Relaxed structures: La3TaO7

A uniaxial stress strained La3TaO7 along [010]. Positive strain is tensile. The atoms and the rest of the lattice relaxed, so that the only stress is the imposed one.

La3TaO7 (Cmcm), relaxed in r2SCAN+SOC:
{"group": "Cmcm", "cell": {"a": 11.197, "b": 7.578, "c": 7.777}, "sites": [["La", "4a", 0, 0, 0], ["La", "8g", 0.2269, 0.2983, 0.25], ["O", "4c", 0, 0.4375, 0.25], ["O", "8g", 0.1301, 0.0246, 0.25], ["O", "16h", 0.1242, 0.3151, 0.533], ["Ta", "4b", 0, 0.5, 0]]}

La3TaO7 (Cmcm), -1% uniaxial strain along [010], relaxed in r2SCAN:
{"group": "Cmcm", "cell": {"a": 11.237, "b": 7.503, "c": 7.781}, "sites": [["La", "4a", 0, 0, 0], ["La", "8g", 0.2264, 0.3008, 0.25], ["O", "4c", 0, 0.4362, 0.25], ["O", "8g", 0.1297, 0.0258, 0.25], ["O", "16h", 0.1242, 0.3143, 0.5338], ["Ta", "4b", 0, 0.5, 0]]}

La3TaO7 (Cmcm), -1% uniaxial strain along [010], relaxed in PBEsol:
{"group": "Cmcm", "cell": {"a": 11.147, "b": 7.434, "c": 7.743}, "sites": [["La", "4a", 0, 0, 0], ["La", "8g", 0.2261, 0.3009, 0.25], ["O", "4c", 0, 0.4352, 0.25], ["O", "8g", 0.1292, 0.0258, 0.25], ["O", "16h", 0.1249, 0.3123, 0.534], ["Ta", "4b", 0, 0.5, 0]]}

La3TaO7 (Cmcm), -1% uniaxial strain along [010], relaxed in r2SCAN+SOC:
{"group": "Cmcm", "cell": {"a": 11.236, "b": 7.503, "c": 7.78}, "sites": [["La", "4a", 0, 0, 0], ["La", "8g", 0.2263, 0.3009, 0.25], ["O", "4c", 0, 0.4363, 0.25], ["O", "8g", 0.1297, 0.0258, 0.25], ["O", "16h", 0.1242, 0.3143, 0.5338], ["Ta", "4b", 0, 0.5, 0]]}

La3TaO7 (Cmcm), -2% uniaxial strain along [010], relaxed in r2SCAN:
{"group": "Cmcm", "cell": {"a": 11.277, "b": 7.428, "c": 7.783}, "sites": [["La", "4a", 0, 0, 0], ["La", "8g", 0.2257, 0.3037, 0.25], ["O", "4c", 0, 0.435, 0.25], ["O", "8g", 0.1293, 0.0271, 0.25], ["O", "16h", 0.1242, 0.3136, 0.5346], ["Ta", "4b", 0, 0.5, 0]]}

La3TaO7 (Cmcm), -2% uniaxial strain along [010], relaxed in PBEsol:
{"group": "Cmcm", "cell": {"a": 11.186, "b": 7.359, "c": 7.745}, "sites": [["La", "4a", 0, 0, 0], ["La", "8g", 0.2255, 0.3037, 0.25], ["O", "4c", 0, 0.4339, 0.25], ["O", "8g", 0.1288, 0.0271, 0.25], ["O", "16h", 0.1249, 0.3117, 0.5349], ["Ta", "4b", 0, 0.5, 0]]}

La3TaO7 (Cmcm), -2% uniaxial strain along [010], relaxed in r2SCAN+SOC:
{"group": "Cmcm", "cell": {"a": 11.275, "b": 7.427, "c": 7.782}, "sites": [["La", "4a", 0, 0, 0], ["La", "8g", 0.2257, 0.3037, 0.25], ["O", "4c", 0, 0.435, 0.25], ["O", "8g", 0.1293, 0.0271, 0.25], ["O", "16h", 0.1241, 0.3136, 0.5346], ["Ta", "4b", 0, 0.5, 0]]}

La3TaO7 (Cmcm), -3% uniaxial strain along [010], relaxed in r2SCAN:
{"group": "Cmcm", "cell": {"a": 11.316, "b": 7.352, "c": 7.785}, "sites": [["La", "4a", 0, 0, 0], ["La", "8g", 0.2251, 0.3067, 0.25], ["O", "4c", 0, 0.4336, 0.25], ["O", "8g", 0.1289, 0.0285, 0.25], ["O", "16h", 0.1242, 0.313, 0.5356], ["Ta", "4b", 0, 0.5, 0]]}

La3TaO7 (Cmcm), -3% uniaxial strain along [010], relaxed in PBEsol:
{"group": "Cmcm", "cell": {"a": 11.227, "b": 7.284, "c": 7.746}, "sites": [["La", "4a", 0, 0, 0], ["La", "8g", 0.2249, 0.3068, 0.25], ["O", "4c", 0, 0.4326, 0.25], ["O", "8g", 0.1284, 0.0284, 0.25], ["O", "16h", 0.1249, 0.3111, 0.5358], ["Ta", "4b", 0, 0.5, 0]]}

La3TaO7 (Cmcm), -3% uniaxial strain along [010], relaxed in r2SCAN+SOC:
{"group": "Cmcm", "cell": {"a": 11.315, "b": 7.351, "c": 7.784}, "sites": [["La", "4a", 0, 0, 0], ["La", "8g", 0.2251, 0.3068, 0.25], ["O", "4c", 0, 0.4337, 0.25], ["O", "8g", 0.1289, 0.0285, 0.25], ["O", "16h", 0.1242, 0.313, 0.5355], ["Ta", "4b", 0, 0.5, 0]]}

La3TaO7 (Cmcm), -3% uniaxial strain along [010], other dimensions held, relaxed in r2SCAN:
{"group": "Cmcm", "cell": {"a": 11.199, "b": 7.352, "c": 7.778}, "sites": [["La", "4a", 0, 0, 0], ["La", "8g", 0.2252, 0.3066, 0.25], ["O", "4c", 0, 0.4331, 0.25], ["O", "8g", 0.1286, 0.0286, 0.25], ["O", "16h", 0.1247, 0.3128, 0.536], ["Ta", "4b", 0, 0.5, 0]]}

La3TaO7 (Cmcm), -3% uniaxial strain along [010], other dimensions held, relaxed in PBEsol:
{"group": "Cmcm", "cell": {"a": 11.108, "b": 7.284, "c": 7.74}, "sites": [["La", "4a", 0, 0, 0], ["La", "8g", 0.225, 0.3067, 0.25], ["O", "4c", 0, 0.4322, 0.25], ["O", "8g", 0.1281, 0.0285, 0.25], ["O", "16h", 0.1255, 0.3109, 0.5362], ["Ta", "4b", 0, 0.5, 0]]}

La3TaO7 (Cmcm), -3% uniaxial strain along [010], other dimensions held, relaxed in r2SCAN+SOC:
{"group": "Cmcm", "cell": {"a": 11.197, "b": 7.351, "c": 7.777}, "sites": [["La", "4a", 0, 0, 0], ["La", "8g", 0.2252, 0.3066, 0.25], ["O", "4c", 0, 0.4331, 0.25], ["O", "8g", 0.1286, 0.0286, 0.25], ["O", "16h", 0.1247, 0.3129, 0.536], ["Ta", "4b", 0, 0.5, 0]]}
